Magnetic moments of RbNiPbF7 (Cmcm)

The starting structure is that of RbMnZrF7 (Cmcm), with Mn replaced by Ni, and Zr replaced by Pb.

Method
VASP relaxed the atoms and the lattice in PBE+U, with PBE PAW potentials (F, Ni_pv, Rb_sv, Pb_d), a 520 eV cutoff, Gaussian smearing of 0.05 eV, U = 6.2 eV on Ni d and 4×4×3 k-points along the computed cell's own vectors. r2SCAN was run once at that geometry, with no U, from the same starting spins. The spins are collinear and spin–orbit coupling is left out, so no moment has an orbital part. An atom's moment is the part within a sphere round it, so the atoms' moments needn't add up to the cell's. In a test, such moments on V to Ni lay typically 0.2 to 0.4 μB from measured ordered moments. In a test, a search of spin orders like the one below ended with antiparallel spins for three in four known antiferromagnets, and with parallel ones for seven in eight ferromagnets.

Computing times, on virtual CPUs of a shared Intel Xeon server
Method | k-points | Work | Runs | Total CPU time
PBE+U (VASP) | 4×4×3 | 1 cell of 20 atoms, relaxed | 5 | 2.5 h
r2SCAN (VASP) | 4×4×3 | 1 cell of 20 atoms, fixed geometry | 1 | 82 min
A total includes any relaxation, mostly from another method's geometry, and further runs for band edges, spin states, other properties or references, whose cells and meshes can differ.

A machine-learned potential finds that the relaxed structure, once disturbed, distorts and gains about 21 meV per atom or more. The PBE+U formation energy is against the pure elements, each relaxed by the same method but with no U on Ni. It includes the fitted corrections of Wang et al. (2021) that the Materials Project uses: −0.462 eV for each F and −2.541 eV for each Ni. In a test on known compounds, such values lay typically 0.05 eV per atom from measured enthalpies, and over 0.18 in one case of ten. It doesn't show whether the crystal is stable against other compounds.

Results
Net spin moment of the 20-atom cell: PBE+U gives 0.00 μB, r2SCAN gives 0.00 μB
Formation energy: PBE+U gives −2.462 eV/atom
Volume: PBE+U gives 15.77 Å³ per atom

In PBE+U the state given has antiparallel spins that cancel, and a gap at the computed k-points. Its spins started with sizes of 3 μB on Ni. The crystal was first relaxed from a start with parallel spins, and one other pattern of signs was then tried at that geometry. That lay 2 meV per atom of Ni below the first state, so it was relaxed in its turn and is the one given. The first had parallel spins, with a net moment of 4.00 μB for this cell. So small a difference leaves the true order open. The relaxation kept the symmetry of the atoms and their starting spins. Any distortions of under 0.02 Å were then averaged out.

Structure
The crystal is orthorhombic (Cmcm). Its 20-atom cell in POSCAR format:
RbNiPbF7
1.0
3.3024 -5.7788 0
3.3024 5.7788 0
0 0 8.2637
F Ni Rb Pb
14 2 2 2
Direct
0.8291 0.5533 0.75
0.1709 0.4467 0.25
0.1513 0.4628 0.75
0.8042 0.1958 0.5085
0.4467 0.1709 0.75
0.8042 0.1958 0.9915
0.1958 0.8042 0.0085
0.8487 0.5372 0.25
0.5533 0.8291 0.25
0.0023 0.9977 0.25
0.9977 0.0023 0.75
0.1958 0.8042 0.4915
0.5372 0.8487 0.75
0.4628 0.1513 0.25
0.176 0.824 0.25
0.824 0.176 0.75
0.5 0.5 0.5
0.5 0.5 0
0.8131 0.1869 0.25
0.1869 0.8131 0.75

Spin moments in μB, in the same order of atoms:
PBE+U: 0.00 0.00 −0.02 −0.01 0.00 −0.01 0.01 0.02 0.00 0.01 −0.01 0.01 −0.02 0.02 1.84 −1.84 0.00 0.00 0.00 0.00
r2SCAN: 0.00 0.00 −0.03 −0.01 0.00 −0.01 0.01 0.03 0.00 0.02 −0.02 0.01 −0.03 0.03 1.76 −1.76 0.00 0.00 −0.01 0.01